Cs2Y2Cd2Te5Se (Amm2)

Cs2Y2Cd2Te5Se was derived from CsYCdSe3 (Cmcm) by replacing 83.3% of the Se by Te in an ordered pattern.

We optimised the atoms and lattice with plane-wave PBE in VASP, keeping the symmetry. We then ran the hybrid HSE06@PBE (GPAW) on the result. For comparison we relaxed it with the machine-learned potential PET-OMat-S+D3(BJ).

Computing times, on virtual CPUs of a shared server
Method | k-points | One run
PBE (VASP) | 6×6×2 | not given
HSE06@PBE (GPAW) | 3×3×1 | 2.7 min on 4 CPUs
PET-OMat-S+D3(BJ) | n/a | under 1 s on 1 CPU
One run is the wall time to compute the 12-atom cell from scratch, at fixed geometry with those k-points, plus any analysis of its bands, orbitals and charges, which differs between methods.

Spin-orbit coupling is left out of the properties listed below, though the crystal holds Te.

The crystal is orthorhombic (Amm2). Its primitive cell in extended XYZ format, in Å:
12
Lattice="0 -4.5243 0 0 -2.2621 8.5762 -11.6755 0 0" pbc="T T T"
Te -8.757 -2.262 7.517
Te -5.319 -4.524 6.504
Te -0.519 -4.524 6.504
Te -11.192 -2.262 2.127
Te -6.321 -2.262 2.127
Se -2.919 -4.524 0.938
Y -5.737 -4.524 0.046
Y -0.101 -4.524 0.046
Cd -8.757 -2.262 0.69
Cd -2.919 -4.524 7.927
Cs -8.757 -4.524 4.325
Cs -2.919 -2.262 4.13

Property | Method and value
Band gap (eV) | PBE gives 1.51, HSE06@PBE gives 2.28
Formation energy (eV/atom) | PBE gives −1.149, PET-OMat-S+D3(BJ) gives −1.135
Volume per atom (Å³) | PBE gives 37.75, PET-OMat-S+D3(BJ) gives 35.22
Bulk modulus (GPa) | PET-OMat-S+D3(BJ) gives 24
Harmonic-mean electron mass (m_e) | PBE gives 0.352
Harmonic-mean hole mass (m_e) | PBE gives 0.40

In PBE the gap is direct; the valence edge is mainly Te p; the conduction edge is mainly Y d and Cd s.

At 0 K, PET-OMat-S+D3(BJ) finds no imaginary vibration in a supercell of 24 atoms.